Relaxed structures: HfSnPtSe6

Biaxial strain was applied to HfSnPtSe6 in the (0001) plane. Positive strain is tensile. The atoms and the rest of the lattice relaxed, so that the only stress is the imposed one.

HfSnPtSe6 (R3), relaxed in vdW-DF3-opt2 (Quantum ESPRESSO):
{"group": "R3", "cell": {"a": 6.493, "c": 18.132}, "sites": [["Hf", "3a", 0, 0, 0.6695], ["Pt", "3a", 0, 0, 0.0003], ["Se", "9b", 0.0012, 0.3144, 0.0843], ["Se", "9b", 0.027, 0.6772, 0.5824], ["Sn", "3a", 0, 0, 0.3302]]}

HfSnPtSe6 (R3), relaxed in r2SCAN+rVV10 (our DFT code):
{"group": "R3", "cell": {"a": 6.475, "c": 18.524}, "sites": [["Hf", "3a", 0, 0, 0.3317], ["Pt", "3a", 0, 0, 0.9998], ["Se", "9b", 0.0054, 0.6903, 0.082], ["Se", "9b", 0.0206, 0.3518, 0.5847], ["Sn", "3a", 0, 0, 0.6685]]}

HfSnPtSe6 (R3), relaxed in HSE06+D3(BJ) (our DFT code):
{"group": "R3", "cell": {"a": 6.396, "c": 17.683}, "sites": [["Hf", "3a", 0, 0, 0.3309], ["Pt", "3a", 0, 0, 0.9996], ["Se", "9b", 0.0061, 0.6911, 0.0857], ["Se", "9b", 0.0219, 0.3495, 0.581], ["Sn", "3a", 0, 0, 0.6695]]}

HfSnPtSe6 (R3), -2.4% biaxial strain in the (0001) plane, relaxed in r2SCAN+D3(BJ) (our DFT code):
{"group": "R3", "cell": {"a": 6.319, "c": 18.894}, "sites": [["Hf", "3a", 0, 0, 0.3319], ["Pt", "3a", 0, 0, 0.9998], ["Se", "9b", 0.0044, 0.6885, 0.0825], ["Se", "9b", 0.0192, 0.3502, 0.5841], ["Sn", "3a", 0, 0, 0.6683]]}

HfSnPtSe6 (R3), -2.4% biaxial strain in the (0001) plane, relaxed in rVV10 (our DFT code):
{"group": "R3", "cell": {"a": 6.461, "c": 18.649}, "sites": [["Hf", "3a", 0, 0, 0.3307], ["Pt", "3a", 0, 0, 0.9997], ["Se", "9b", 0.0099, 0.6911, 0.0851], ["Se", "9b", 0.0176, 0.35, 0.5816], ["Sn", "3a", 0, 0, 0.6696]]}

HfSnPtSe6 (R3), -2.4% biaxial strain in the (0001) plane, relaxed in vdW-DF3-opt2 (Quantum ESPRESSO):
{"group": "R3", "cell": {"a": 6.338, "c": 18.627}, "sites": [["Hf", "3a", 0, 0, 0.3306], ["Pt", "3a", 0, 0, 0.9996], ["Se", "9b", 0.0096, 0.6921, 0.0844], ["Se", "9b", 0.019, 0.3504, 0.5822], ["Sn", "3a", 0, 0, 0.6697]]}

HfSnPtSe6 (R3), -2.4% biaxial strain in the (0001) plane, relaxed in r2SCAN+rVV10 (our DFT code):
{"group": "R3", "cell": {"a": 6.319, "c": 18.957}, "sites": [["Hf", "3a", 0, 0, 0.3319], ["Pt", "3a", 0, 0, 0.9998], ["Se", "9b", 0.0044, 0.6886, 0.0824], ["Se", "9b", 0.0193, 0.3504, 0.5843], ["Sn", "3a", 0, 0, 0.6683]]}

HfSnPtSe6 (R3), -2.4% biaxial strain in the (0001) plane, relaxed in HSE06+D3(BJ) (our DFT code):
{"group": "R3", "cell": {"a": 6.243, "c": 18.092}, "sites": [["Hf", "3a", 0, 0, 0.3311], ["Pt", "3a", 0, 0, 0.9995], ["Se", "9b", 0.0054, 0.6899, 0.0862], ["Se", "9b", 0.0205, 0.3482, 0.5804], ["Sn", "3a", 0, 0, 0.6694]]}

HfSnPtSe6 (R3), -1.2% biaxial strain in the (0001) plane, relaxed in r2SCAN+D3(BJ) (our DFT code):
{"group": "R3", "cell": {"a": 6.396, "c": 18.691}, "sites": [["Hf", "3a", 0, 0, 0.3318], ["Pt", "3a", 0, 0, 0.9998], ["Se", "9b", 0.0049, 0.6893, 0.0823], ["Se", "9b", 0.0199, 0.3508, 0.5844], ["Sn", "3a", 0, 0, 0.6684]]}

HfSnPtSe6 (R3), -1.2% biaxial strain in the (0001) plane, relaxed in rVV10 (our DFT code):
{"group": "R3", "cell": {"a": 6.541, "c": 18.399}, "sites": [["Hf", "3a", 0, 0, 0.3306], ["Pt", "3a", 0, 0, 0.9997], ["Se", "9b", 0.0105, 0.692, 0.0851], ["Se", "9b", 0.0182, 0.3509, 0.5816], ["Sn", "3a", 0, 0, 0.6696]]}

HfSnPtSe6 (R3), -1.2% biaxial strain in the (0001) plane, relaxed in vdW-DF3-opt2 (Quantum ESPRESSO):
{"group": "R3", "cell": {"a": 6.415, "c": 18.383}, "sites": [["Hf", "3a", 0, 0, 0.3304], ["Pt", "3a", 0, 0, 0.9996], ["Se", "9b", 0.0103, 0.693, 0.0843], ["Se", "9b", 0.0197, 0.3511, 0.5823], ["Sn", "3a", 0, 0, 0.6699]]}

HfSnPtSe6 (R3), -1.2% biaxial strain in the (0001) plane, relaxed in r2SCAN+rVV10 (our DFT code):
{"group": "R3", "cell": {"a": 6.397, "c": 18.745}, "sites": [["Hf", "3a", 0, 0, 0.6682], ["Pt", "3a", 0, 0, 0.0002], ["Se", "9b", 0.0023, 0.3156, 0.0821], ["Se", "9b", 0.0228, 0.6716, 0.5845], ["Sn", "3a", 0, 0, 0.3316]]}

HfSnPtSe6 (R3), -1.2% biaxial strain in the (0001) plane, relaxed in HSE06+D3(BJ) (our DFT code):
{"group": "R3", "cell": {"a": 6.319, "c": 17.893}, "sites": [["Hf", "3a", 0, 0, 0.3309], ["Pt", "3a", 0, 0, 0.9995], ["Se", "9b", 0.0057, 0.6905, 0.0859], ["Se", "9b", 0.0213, 0.3488, 0.5807], ["Sn", "3a", 0, 0, 0.6696]]}

HfSnPtSe6 (R3), +1.2% biaxial strain in the (0001) plane, relaxed in r2SCAN+D3(BJ) (our DFT code):
{"group": "R3", "cell": {"a": 6.552, "c": 18.254}, "sites": [["Hf", "3a", 0, 0, 0.3316], ["Pt", "3a", 0, 0, 0.9998], ["Se", "9b", 0.0059, 0.6909, 0.0819], ["Se", "9b", 0.021, 0.3524, 0.5848], ["Sn", "3a", 0, 0, 0.6685]]}

HfSnPtSe6 (R3), +1.2% biaxial strain in the (0001) plane, relaxed in rVV10 (our DFT code):
{"group": "R3", "cell": {"a": 6.699, "c": 17.865}, "sites": [["Hf", "3a", 0, 0, 0.331], ["Pt", "3a", 0, 0, 0.9997], ["Se", "9b", 0.0006, 0.3143, 0.9148], ["Se", "9b", 0.0115, 0.6934, 0.0852], ["Sn", "3a", 0, 0, 0.6692]]}

HfSnPtSe6 (R3), +1.2% biaxial strain in the (0001) plane, relaxed in vdW-DF3-opt2 (Quantum ESPRESSO):
{"group": "R3", "cell": {"a": 6.571, "c": 17.861}, "sites": [["Hf", "3a", 0, 0, 0.6695], ["Pt", "3a", 0, 0, 0.0003], ["Se", "9b", 0.0009, 0.3135, 0.0843], ["Se", "9b", 0.0276, 0.6777, 0.5824], ["Sn", "3a", 0, 0, 0.3303]]}

HfSnPtSe6 (R3), +1.2% biaxial strain in the (0001) plane, relaxed in r2SCAN+rVV10 (our DFT code):
{"group": "R3", "cell": {"a": 6.552, "c": 18.29}, "sites": [["Hf", "3a", 0, 0, 0.3316], ["Pt", "3a", 0, 0, 0.9998], ["Se", "9b", 0.006, 0.6912, 0.0818], ["Se", "9b", 0.0211, 0.3525, 0.5849], ["Sn", "3a", 0, 0, 0.6686]]}

HfSnPtSe6 (R3), +1.2% biaxial strain in the (0001) plane, relaxed in HSE06+D3(BJ) (our DFT code):
{"group": "R3", "cell": {"a": 6.473, "c": 17.461}, "sites": [["Hf", "3a", 0, 0, 0.6693], ["Pt", "3a", 0, 0, 0.0004], ["Se", "9b", 0.0056, 0.3164, 0.0855], ["Se", "9b", 0.025, 0.6732, 0.5812], ["Sn", "3a", 0, 0, 0.3303]]}

HfSnPtSe6 (R3), +2.4% biaxial strain in the (0001) plane, relaxed in r2SCAN+D3(BJ) (our DFT code):
{"group": "R3", "cell": {"a": 6.629, "c": 18.018}, "sites": [["Hf", "3a", 0, 0, 0.6684], ["Pt", "3a", 0, 0, 0.0002], ["Se", "9b", 0.0017, 0.3135, 0.0817], ["Se", "9b", 0.0251, 0.6732, 0.5849], ["Sn", "3a", 0, 0, 0.3315]]}

HfSnPtSe6 (R3), +2.4% biaxial strain in the (0001) plane, relaxed in rVV10 (our DFT code):
{"group": "R3", "cell": {"a": 6.779, "c": 17.516}, "sites": [["Hf", "3a", 0, 0, 0.6688], ["Pt", "3a", 0, 0, 0.0003], ["Se", "9b", 0.021, 0.3526, 0.7523], ["Se", "9b", 0.0278, 0.6794, 0.581], ["Sn", "3a", 0, 0, 0.331]]}

HfSnPtSe6 (R3), +2.4% biaxial strain in the (0001) plane, relaxed in vdW-DF3-opt2 (Quantum ESPRESSO):
{"group": "R3", "cell": {"a": 6.649, "c": 17.574}, "sites": [["Hf", "3a", 0, 0, 0.3307], ["Pt", "3a", 0, 0, 0.9997], ["Se", "9b", 0.0117, 0.695, 0.0844], ["Se", "9b", 0.0211, 0.3543, 0.5823], ["Sn", "3a", 0, 0, 0.6694]]}

HfSnPtSe6 (R3), +2.4% biaxial strain in the (0001) plane, relaxed in r2SCAN+rVV10 (our DFT code):
{"group": "R3", "cell": {"a": 6.63, "c": 18.043}, "sites": [["Hf", "3a", 0, 0, 0.6684], ["Pt", "3a", 0, 0, 0.0002], ["Se", "9b", 0.0017, 0.3134, 0.0817], ["Se", "9b", 0.0253, 0.6733, 0.5849], ["Sn", "3a", 0, 0, 0.3314]]}

HfSnPtSe6 (R3), +2.4% biaxial strain in the (0001) plane, relaxed in HSE06+D3(BJ) (our DFT code):
{"group": "R3", "cell": {"a": 6.55, "c": 17.227}, "sites": [["Hf", "3a", 0, 0, 0.3306], ["Pt", "3a", 0, 0, 0.9996], ["Se", "9b", 0.007, 0.6923, 0.0854], ["Se", "9b", 0.0231, 0.351, 0.5813], ["Sn", "3a", 0, 0, 0.6696]]}

HfSnPtSe6 (R3), +2.4% biaxial strain in the (0001) plane, other dimensions held, relaxed in r2SCAN+D3(BJ) (our DFT code):
{"group": "R3", "cell": {"a": 6.629, "c": 18.477}, "sites": [["Hf", "3a", 0, 0, 0.668], ["Pt", "3a", 0, 0, 0.0002], ["Se", "9b", 0.0006, 0.3128, 0.0799], ["Se", "9b", 0.0246, 0.6721, 0.5868], ["Sn", "3a", 0, 0, 0.3319]]}

HfSnPtSe6 (R3), +2.4% biaxial strain in the (0001) plane, other dimensions held, relaxed in rVV10 (our DFT code):
{"group": "R3", "cell": {"a": 6.779, "c": 18.138}, "sites": [["Hf", "3a", 0, 0, 0.6682], ["Pt", "3a", 0, 0, 0.0003], ["Se", "9b", 0.0217, 0.3526, 0.7497], ["Se", "9b", 0.0271, 0.6774, 0.5836], ["Sn", "3a", 0, 0, 0.3316]]}

HfSnPtSe6 (R3), +2.4% biaxial strain in the (0001) plane, other dimensions held, relaxed in vdW-DF3-opt2 (Quantum ESPRESSO):
{"group": "R3", "cell": {"a": 6.649, "c": 18.131}, "sites": [["Hf", "3a", 0, 0, 0.3311], ["Pt", "3a", 0, 0, 0.9998], ["Se", "9b", 0.0008, 0.3123, 0.918], ["Se", "9b", 0.0104, 0.6947, 0.0821], ["Sn", "3a", 0, 0, 0.6691]]}

HfSnPtSe6 (R3), +2.4% biaxial strain in the (0001) plane, other dimensions held, relaxed in r2SCAN+rVV10 (our DFT code):
{"group": "R3", "cell": {"a": 6.63, "c": 18.52}, "sites": [["Hf", "3a", 0, 0, 0.668], ["Pt", "3a", 0, 0, 0.0002], ["Se", "9b", 0.0007, 0.3126, 0.0798], ["Se", "9b", 0.0248, 0.6722, 0.5868], ["Sn", "3a", 0, 0, 0.3319]]}

HfSnPtSe6 (R3), +2.4% biaxial strain in the (0001) plane, other dimensions held, relaxed in HSE06+D3(BJ) (our DFT code):
{"group": "R3", "cell": {"a": 6.55, "c": 17.684}, "sites": [["Hf", "3a", 0, 0, 0.3313], ["Pt", "3a", 0, 0, 0.9997], ["Se", "9b", 0.0055, 0.6916, 0.0835], ["Se", "9b", 0.0227, 0.3521, 0.5832], ["Sn", "3a", 0, 0, 0.669]]}
